Relaxed structures: LaAl2

In LaAl2, every Al atom was replaced by Mg or Ru. Each began in the structure of LaAl2, and the atoms and the lattice relaxed within its symmetry.

LaAl2 (Fd-3m), relaxed in SCAN (VASP):
{"group": "Fd-3m", "origin": 2, "cell": {"a": 8.122}, "sites": [["Al", "16d", 0, 0, 0.5], ["La", "8a", 0.125, 0.125, 0.125]]}

LaMg2 (Fd-3m), relaxed in PBEsol (VASP):
{"group": "Fd-3m", "origin": 2, "cell": {"a": 8.678}, "sites": [["La", "8a", 0.125, 0.125, 0.125], ["Mg", "16d", 0, 0, 0.5]]}

LaMg2 (Fd-3m), relaxed in SCAN (VASP):
{"group": "Fd-3m", "origin": 2, "cell": {"a": 8.748}, "sites": [["La", "8a", 0.125, 0.125, 0.125], ["Mg", "16d", 0, 0, 0.5]]}

LaRu2 (Fd-3m), relaxed in PBEsol (VASP):
{"group": "Fd-3m", "origin": 2, "cell": {"a": 7.599}, "sites": [["La", "8a", 0.125, 0.125, 0.125], ["Ru", "16d", 0, 0, 0.5]]}

LaRu2 (Fd-3m), relaxed in SCAN (VASP):
{"group": "Fd-3m", "origin": 2, "cell": {"a": 7.649}, "sites": [["La", "8a", 0.125, 0.125, 0.125], ["Ru", "16d", 0, 0, 0.5]]}

LaRu2 (Fd-3m), held on the lattice of LaAl2, relaxed in PBEsol (VASP):
{"group": "Fd-3m", "origin": 2, "cell": {"a": 8.062}, "sites": [["La", "8a", 0.125, 0.125, 0.125], ["Ru", "16d", 0, 0, 0.5]]}

LaRu2 (Fd-3m), held on the lattice of LaAl2, relaxed in PBE (Quantum ESPRESSO):
{"group": "Fd-3m", "origin": 2, "cell": {"a": 8.149}, "sites": [["La", "8a", 0.125, 0.125, 0.125], ["Ru", "16d", 0, 0, 0.5]]}

LaRu2 (Fd-3m), held on the lattice of LaAl2, relaxed in SCAN (VASP):
{"group": "Fd-3m", "origin": 2, "cell": {"a": 8.12}, "sites": [["La", "8a", 0.125, 0.125, 0.125], ["Ru", "16d", 0, 0, 0.5]]}
